Relaxed structures: Sr2CaLaIr

In Sr2CaLaIr, every Ca atom was replaced by Na, Sc or Y. Each began in the structure of Sr2CaLaIr, and the atoms and the lattice relaxed within its symmetry.

Sr2CaLaIr (P4/mmm), relaxed in AM05 (VASP):
{"group": "P4/mmm", "cell": {"a": 5.992, "c": 5.454}, "sites": [["Ca", "1a", 0, 0, 0], ["Ir", "1d", 0.5, 0.5, 0.5], ["La", "1c", 0.5, 0.5, 0], ["Sr", "2e", 0, 0.5, 0.5]]}

Sr2CaLaIr (P4/mmm), relaxed in revTPSS (VASP):
{"group": "P4/mmm", "cell": {"a": 6.007, "c": 5.506}, "sites": [["Ca", "1a", 0, 0, 0], ["Ir", "1d", 0.5, 0.5, 0.5], ["La", "1c", 0.5, 0.5, 0], ["Sr", "2e", 0, 0.5, 0.5]]}

Sr2CaLaIr (P4/mmm), relaxed in r2SCAN-L (VASP):
{"group": "P4/mmm", "cell": {"a": 6.046, "c": 5.531}, "sites": [["Ca", "1a", 0, 0, 0], ["Ir", "1d", 0.5, 0.5, 0.5], ["La", "1c", 0.5, 0.5, 0], ["Sr", "2e", 0, 0.5, 0.5]]}

Sr2CaLaIr (P4/mmm), relaxed in BLYP (SIESTA):
{"group": "P4/mmm", "cell": {"a": 6.04, "c": 5.566}, "sites": [["Ca", "1a", 0, 0, 0], ["Ir", "1d", 0.5, 0.5, 0.5], ["La", "1c", 0.5, 0.5, 0], ["Sr", "2e", 0, 0.5, 0.5]]}

Sr2NaLaIr (P4/mmm), relaxed in PBEsol (our DFT code):
{"group": "P4/mmm", "cell": {"a": 5.994, "c": 5.41}, "sites": [["Ir", "1d", 0.5, 0.5, 0.5], ["La", "1c", 0.5, 0.5, 0], ["Na", "1a", 0, 0, 0], ["Sr", "2e", 0, 0.5, 0.5]]}

Sr2NaLaIr (P4/mmm), relaxed in AM05 (VASP):
{"group": "P4/mmm", "cell": {"a": 6.031, "c": 5.407}, "sites": [["Ir", "1d", 0.5, 0.5, 0.5], ["La", "1c", 0.5, 0.5, 0], ["Na", "1a", 0, 0, 0], ["Sr", "2e", 0, 0.5, 0.5]]}

Sr2NaLaIr (P4/mmm), relaxed in revTPSS (VASP):
{"group": "P4/mmm", "cell": {"a": 6.046, "c": 5.455}, "sites": [["Ir", "1d", 0.5, 0.5, 0.5], ["La", "1c", 0.5, 0.5, 0], ["Na", "1a", 0, 0, 0], ["Sr", "2e", 0, 0.5, 0.5]]}

Sr2NaLaIr (P4/mmm), relaxed in r2SCAN-L (VASP):
{"group": "P4/mmm", "cell": {"a": 6.076, "c": 5.481}, "sites": [["Ir", "1d", 0.5, 0.5, 0.5], ["La", "1c", 0.5, 0.5, 0], ["Na", "1a", 0, 0, 0], ["Sr", "2e", 0, 0.5, 0.5]]}

Sr2NaLaIr (P4/mmm), relaxed in HISS (our DFT code):
{"group": "P4/mmm", "cell": {"a": 6.099, "c": 5.48}, "sites": [["Ir", "1d", 0.5, 0.5, 0.5], ["La", "1c", 0.5, 0.5, 0], ["Na", "1a", 0, 0, 0], ["Sr", "2e", 0, 0.5, 0.5]]}

Sr2NaLaIr (P4/mmm), relaxed in HSE06 (our DFT code):
{"group": "P4/mmm", "cell": {"a": 6.087, "c": 5.473}, "sites": [["Ir", "1d", 0.5, 0.5, 0.5], ["La", "1c", 0.5, 0.5, 0], ["Na", "1a", 0, 0, 0], ["Sr", "2e", 0, 0.5, 0.5]]}

Sr2NaLaIr (P4/mmm), relaxed in BLYP (SIESTA):
{"group": "P4/mmm", "cell": {"a": 6.079, "c": 5.523}, "sites": [["Ir", "1d", 0.5, 0.5, 0.5], ["La", "1c", 0.5, 0.5, 0], ["Na", "1a", 0, 0, 0], ["Sr", "2e", 0, 0.5, 0.5]]}

Sr2ScLaIr (P4/mmm), relaxed in PBEsol (our DFT code):
{"group": "P4/mmm", "cell": {"a": 5.808, "c": 5.415}, "sites": [["Ir", "1d", 0.5, 0.5, 0.5], ["La", "1c", 0.5, 0.5, 0], ["Sc", "1a", 0, 0, 0], ["Sr", "2e", 0, 0.5, 0.5]]}

Sr2ScLaIr (P4/mmm), relaxed in AM05 (VASP):
{"group": "P4/mmm", "cell": {"a": 5.84, "c": 5.412}, "sites": [["Ir", "1d", 0.5, 0.5, 0.5], ["La", "1c", 0.5, 0.5, 0], ["Sc", "1a", 0, 0, 0], ["Sr", "2e", 0, 0.5, 0.5]]}

Sr2ScLaIr (P4/mmm), relaxed in revTPSS (VASP):
{"group": "P4/mmm", "cell": {"a": 5.853, "c": 5.456}, "sites": [["Ir", "1d", 0.5, 0.5, 0.5], ["La", "1c", 0.5, 0.5, 0], ["Sc", "1a", 0, 0, 0], ["Sr", "2e", 0, 0.5, 0.5]]}

Sr2ScLaIr (P4/mmm), relaxed in r2SCAN-L (VASP):
{"group": "P4/mmm", "cell": {"a": 5.903, "c": 5.482}, "sites": [["Ir", "1d", 0.5, 0.5, 0.5], ["La", "1c", 0.5, 0.5, 0], ["Sc", "1a", 0, 0, 0], ["Sr", "2e", 0, 0.5, 0.5]]}

Sr2ScLaIr (P4/mmm), relaxed in HISS (our DFT code):
{"group": "P4/mmm", "cell": {"a": 5.901, "c": 5.49}, "sites": [["Ir", "1d", 0.5, 0.5, 0.5], ["La", "1c", 0.5, 0.5, 0], ["Sc", "1a", 0, 0, 0], ["Sr", "2e", 0, 0.5, 0.5]]}

Sr2ScLaIr (P4/mmm), relaxed in HSE06 (our DFT code):
{"group": "P4/mmm", "cell": {"a": 5.891, "c": 5.486}, "sites": [["Ir", "1d", 0.5, 0.5, 0.5], ["La", "1c", 0.5, 0.5, 0], ["Sc", "1a", 0, 0, 0], ["Sr", "2e", 0, 0.5, 0.5]]}

Sr2ScLaIr (P4/mmm), relaxed in BLYP (SIESTA):
{"group": "P4/mmm", "cell": {"a": 5.929, "c": 5.537}, "sites": [["Ir", "1d", 0.5, 0.5, 0.5], ["La", "1c", 0.5, 0.5, 0], ["Sc", "1a", 0, 0, 0], ["Sr", "2e", 0, 0.5, 0.5]]}

Sr2YLaIr (P4/mmm), relaxed in PBEsol (our DFT code):
{"group": "P4/mmm", "cell": {"a": 5.851, "c": 5.44}, "sites": [["Ir", "1d", 0.5, 0.5, 0.5], ["La", "1c", 0.5, 0.5, 0], ["Sr", "2e", 0, 0.5, 0.5], ["Y", "1a", 0, 0, 0]]}

Sr2YLaIr (P4/mmm), relaxed in AM05 (VASP):
{"group": "P4/mmm", "cell": {"a": 5.885, "c": 5.436}, "sites": [["Ir", "1d", 0.5, 0.5, 0.5], ["La", "1c", 0.5, 0.5, 0], ["Sr", "2e", 0, 0.5, 0.5], ["Y", "1a", 0, 0, 0]]}

Sr2YLaIr (P4/mmm), relaxed in revTPSS (VASP):
{"group": "P4/mmm", "cell": {"a": 5.902, "c": 5.485}, "sites": [["Ir", "1d", 0.5, 0.5, 0.5], ["La", "1c", 0.5, 0.5, 0], ["Sr", "2e", 0, 0.5, 0.5], ["Y", "1a", 0, 0, 0]]}

Sr2YLaIr (P4/mmm), relaxed in r2SCAN-L (VASP):
{"group": "P4/mmm", "cell": {"a": 5.953, "c": 5.509}, "sites": [["Ir", "1d", 0.5, 0.5, 0.5], ["La", "1c", 0.5, 0.5, 0], ["Sr", "2e", 0, 0.5, 0.5], ["Y", "1a", 0, 0, 0]]}

Sr2YLaIr (P4/mmm), relaxed in HISS (our DFT code):
{"group": "P4/mmm", "cell": {"a": 5.954, "c": 5.525}, "sites": [["Ir", "1d", 0.5, 0.5, 0.5], ["La", "1c", 0.5, 0.5, 0], ["Sr", "2e", 0, 0.5, 0.5], ["Y", "1a", 0, 0, 0]]}

Sr2YLaIr (P4/mmm), relaxed in HSE06 (our DFT code):
{"group": "P4/mmm", "cell": {"a": 5.948, "c": 5.513}, "sites": [["Ir", "1d", 0.5, 0.5, 0.5], ["La", "1c", 0.5, 0.5, 0], ["Sr", "2e", 0, 0.5, 0.5], ["Y", "1a", 0, 0, 0]]}

Sr2YLaIr (P4/mmm), relaxed in BLYP (SIESTA):
{"group": "P4/mmm", "cell": {"a": 5.977, "c": 5.562}, "sites": [["Ir", "1d", 0.5, 0.5, 0.5], ["La", "1c", 0.5, 0.5, 0], ["Sr", "2e", 0, 0.5, 0.5], ["Y", "1a", 0, 0, 0]]}

Sr2NaLaIr (P4/mmm), held on the lattice of Sr2CaLaIr, relaxed in r2SCAN (our DFT code):
{"group": "P4/mmm", "cell": {"a": 6.068, "c": 5.502}, "sites": [["Ir", "1d", 0.5, 0.5, 0.5], ["La", "1c", 0.5, 0.5, 0], ["Na", "1a", 0, 0, 0], ["Sr", "2e", 0, 0.5, 0.5]]}

Sr2NaLaIr (P4/mmm), held on the lattice of Sr2CaLaIr, relaxed in PBEsol (our DFT code):
{"group": "P4/mmm", "cell": {"a": 5.955, "c": 5.457}, "sites": [["Ir", "1d", 0.5, 0.5, 0.5], ["La", "1c", 0.5, 0.5, 0], ["Na", "1a", 0, 0, 0], ["Sr", "2e", 0, 0.5, 0.5]]}

Sr2NaLaIr (P4/mmm), held on the lattice of Sr2CaLaIr, relaxed in AM05 (VASP):
{"group": "P4/mmm", "cell": {"a": 5.992, "c": 5.453}, "sites": [["Ir", "1d", 0.5, 0.5, 0.5], ["La", "1c", 0.5, 0.5, 0], ["Na", "1a", 0, 0, 0], ["Sr", "2e", 0, 0.5, 0.5]]}

Sr2NaLaIr (P4/mmm), held on the lattice of Sr2CaLaIr, relaxed in revTPSS (VASP):
{"group": "P4/mmm", "cell": {"a": 6.007, "c": 5.506}, "sites": [["Ir", "1d", 0.5, 0.5, 0.5], ["La", "1c", 0.5, 0.5, 0], ["Na", "1a", 0, 0, 0], ["Sr", "2e", 0, 0.5, 0.5]]}

Sr2NaLaIr (P4/mmm), held on the lattice of Sr2CaLaIr, relaxed in HISS (our DFT code):
{"group": "P4/mmm", "cell": {"a": 6.07, "c": 5.544}, "sites": [["Ir", "1d", 0.5, 0.5, 0.5], ["La", "1c", 0.5, 0.5, 0], ["Na", "1a", 0, 0, 0], ["Sr", "2e", 0, 0.5, 0.5]]}

Sr2NaLaIr (P4/mmm), held on the lattice of Sr2CaLaIr, relaxed in HSE06 (our DFT code):
{"group": "P4/mmm", "cell": {"a": 6.059, "c": 5.533}, "sites": [["Ir", "1d", 0.5, 0.5, 0.5], ["La", "1c", 0.5, 0.5, 0], ["Na", "1a", 0, 0, 0], ["Sr", "2e", 0, 0.5, 0.5]]}

Sr2NaLaIr (P4/mmm), held on the lattice of Sr2CaLaIr, relaxed in BLYP (SIESTA):
{"group": "P4/mmm", "cell": {"a": 6.04, "c": 5.566}, "sites": [["Ir", "1d", 0.5, 0.5, 0.5], ["La", "1c", 0.5, 0.5, 0], ["Na", "1a", 0, 0, 0], ["Sr", "2e", 0, 0.5, 0.5]]}
